Tetragonal Ir2InPb from first principles

Ir2InPb was built from Ir2ZnGa (P4/mmm) by replacing Zn by In, then replacing Ga by Pb.

The geometry is from r2SCAN (our DFT code, 500 eV cutoff) under symmetry constraints. Single-point runs followed with RPA@r2SCAN (VASP). Values from the hybrid HSE06 (our DFT code) and PBEsol (our DFT code) follow a separate relaxation.

Computing times, on virtual CPUs of a shared AMD EPYC server
Method | k-points | One run
r2SCAN (our DFT code) | 14×14×6 | 42 s on 1 CPU
r2SCAN (VASP) | 14×14×6 | not given
PBEsol (our DFT code) | 14×14×6 | 32 s on 1 CPU
MS2 (GPAW) | 14×14×6 | not given
MS-PBEl (VASP) | 14×14×6 | not given
HSE06 (our DFT code) | 11×11×5 | 31 s on 4 CPUs
RPA@r2SCAN (VASP) | n/a | not given
One run is the wall time to compute the 4-atom cell from scratch, at fixed geometry with those k-points, plus any analysis of its bands, orbitals and charges, which differs between methods. The RPA's time for a cell covers about twenty starts of its program, on the primitive cell and several k-meshes, which count as one run.

The RPA's numerical error is about 5 meV per atom in a crystal with a clear gap and 15 in one without, or at times three times that, so it doesn't resolve smaller differences. The Fermi velocity is from interpolated bands, which at times puts it 10 to 20% too low. HSE06 tends to make a metal's bands too wide and its moments too large, so a GGA is often nearer to measurement. The density of states is a broadened average over interpolated bands, and can be 20% or more from the value at the Fermi level itself.

The crystal is tetragonal (P4/mmm). Its primitive cell in POSCAR format:
Ir2InPb
1.0
3.1195 0 0
0 3.1195 0
0 0 7.3723
In Pb Ir
1 1 2
Direct
0.5 0.5 0
0.5 0.5 0.5
0 0 0.2368
0 0 0.7632

Formation energy (eV/atom): r2SCAN gives 0.221, HSE06 gives 0.138, PBEsol gives 0.278, RPA@r2SCAN gives 0.170
Volume per atom (Å³): r2SCAN gives 17.94, HSE06 gives 17.66, PBEsol gives 17.65
Bulk modulus (GPa): HSE06 gives 176, PBEsol gives 170
Density of states at E_F (states/eV per atom): r2SCAN gives 0.33, HSE06 gives 0.25, PBEsol gives 0.37
Shear modulus (GPa): HSE06 gives 36, PBEsol gives 41
Debye temperature from elasticity (K): HSE06 gives 190, PBEsol gives 203
Highest phonon at Γ (cm⁻¹): r2SCAN gives 175, HSE06 gives 176, PBEsol gives 177
Mean Fermi velocity (10⁵ m/s): r2SCAN gives 7.7, HSE06 gives 9.3, PBEsol gives 7.0

It has no band gap in r2SCAN. It has none in HSE06 either. The machine-learned potential MACE-MPA-0 disagrees on the shear modulus, giving 14 GPa.

At 0 K, r2SCAN finds no imaginary vibration at the zone centre. In r2SCAN it is unstable against its elements.